Computed properties of InGa5P3Sb3 (P3m1)

This crystal was built from InAl5P3Sb3 (P3m1; itself made from AlP by substitution) by replacing Al by Ga.

Structure relaxed by r2SCAN in our DFT code. Relaxed separately: PBEsol (our DFT code) and the machine-learned potential MACE-MPA-0.

Computing times, on virtual CPUs of a shared AMD EPYC server
Method | k-points | One run
r2SCAN (our DFT code) | 7×7×1 | 51 s on 1 CPU
r2SCAN (VASP) | 7×7×1 | not given
PBEsol (our DFT code) | 7×7×1 | 31 s on 1 CPU
r2SCAN+rVV10 (VASP) | 7×7×1 | not given
MS1 (VASP) | 7×7×1 | not given
HSE06 (our DFT code) | 7×7×1 | 1.8 min on 2 CPUs
MACE-MPA-0 | n/a | under 1 s on 1 CPU
One run is the wall time to compute the 12-atom cell from scratch, at fixed geometry with those k-points, plus any analysis of its bands, orbitals and charges, which differs between methods.

The formation energy's elemental references include orthorhombic P. The hardness isn't simulated, but is estimated as 0.151 times the shear modulus, by Teter's empirical rule. In tests on known covalent crystals, that was typically within 20% of the measured hardness, and at times 50% off. It leaves out the hardening of real samples by alloying, dopants and other defects.

Trigonal, P3m1 (No. 156), with a = 4.142 Å, c = 20.505 Å
Ga 1b (1/3, 2/3, 0.1819), 1c (2/3, 1/3, 0.3298), 1a (0, 0, 0.5069), 1b (1/3, 2/3, 0.6554), 1c (2/3, 1/3, 0.8323)
P 1c (2/3, 1/3, 0.2146), 1b (1/3, 2/3, 0.5405), 1a (0, 0, 0.8658)
In 1a (0, 0, 0.9895)
Sb 1b (1/3, 2/3, 0.0526), 1a (0, 0, 0.3775), 1c (2/3, 1/3, 0.7031)

Formation energy (eV/atom): r2SCAN gives −0.244, PBEsol gives −0.136, MACE-MPA-0 gives −0.172
Volume per atom (Å³): r2SCAN gives 25.39, PBEsol gives 25.10, MACE-MPA-0 gives 26.35
Bulk modulus (GPa): PBEsol gives 60, MACE-MPA-0 gives 51
Vickers hardness estimate (GPa): PBEsol gives 4.6, MACE-MPA-0 gives 3.7

It has no band gap in r2SCAN. The hybrid SCAN0 in the program VASP has no result, as it failed a test of convergence.

At 0 K, r2SCAN finds no imaginary vibration at the zone centre.